Crystal record: Na2MoO2S2 (C2/c)

This crystal was built from K2MoO2S2 (C2/c) by replacing K by Na.

HSE06: hybrid DFT, gave the structure
r2SCAN: meta-GGA DFT, relaxed for itself
SevenNet-l3i5: machine-learned potential, relaxed for itself

Computing times, on virtual CPUs of a shared Intel Xeon server
Method | k-points | One run
HSE06 | 3×3×2 | 3.4 min on 1 CPU
r2SCAN | 5×5×3 | 3.1 min on 1 CPU
r2SCAN (second run) | 5×5×3 | 91 s on 4 CPUs
HSE12s | 3×3×2 | 3.3 min on 1 CPU
SevenNet-l3i5 | n/a | 1.1 s on 1 CPU
One run is the wall time to compute the 14-atom cell from scratch, at fixed geometry with those k-points, plus any analysis of its bands, orbitals and charges, which differs between methods. Semilocal runs correct the energies, forces and stresses of HSE06 and HSE12s for a coarse k-mesh, and a single run's time leaves them out.

The formation energy's elemental references include the S8 molecule. The HSE06 k-mesh is coarse, which can put its gap about 0.05 eV off.

Band gap (eV): HSE06 gives 2.99, r2SCAN gives 2.22
Formation energy (eV/atom): HSE06 gives −1.446, r2SCAN gives −1.583
Volume per atom (Å³): HSE06 gives 21.75, r2SCAN gives 20.99, SevenNet-l3i5 gives 22.61
Bulk modulus (GPa): SevenNet-l3i5 gives 20
Harmonic-mean electron mass (m_e): r2SCAN gives 1.580
Shear modulus (GPa): SevenNet-l3i5 gives 9

PBEsol in a DFT program disagrees on the harmonic-mean electron mass, giving 1.058 m_e.

At 0 K, HSE06 finds no imaginary vibration at the zone centre, though PBEsol in a DFT program finds a vibration that is very soft or unstable.

The crystal is monoclinic (C2/c). Its primitive cell in fractional coordinates:
a, b, c = 6.992, 6.992, 10.093 Å; α, β, γ = 126.94°, 126.94°, 58.28°
O 0.7196 0.5949 0.8942
O 0.2804 0.4051 0.1058
O 0.4051 0.2804 0.6058
O 0.5949 0.7196 0.3942
S 0.7498 0.2004 0.407
S 0.2502 0.7996 0.593
S 0.7996 0.2502 0.093
S 0.2004 0.7498 0.907
Na 0.0594 0.3399 0.8016
Na 0.9406 0.6601 0.1984
Na 0.6601 0.9406 0.6984
Na 0.3399 0.0594 0.3016
Mo 0.4136 0.5864 0.75
Mo 0.5864 0.4136 0.25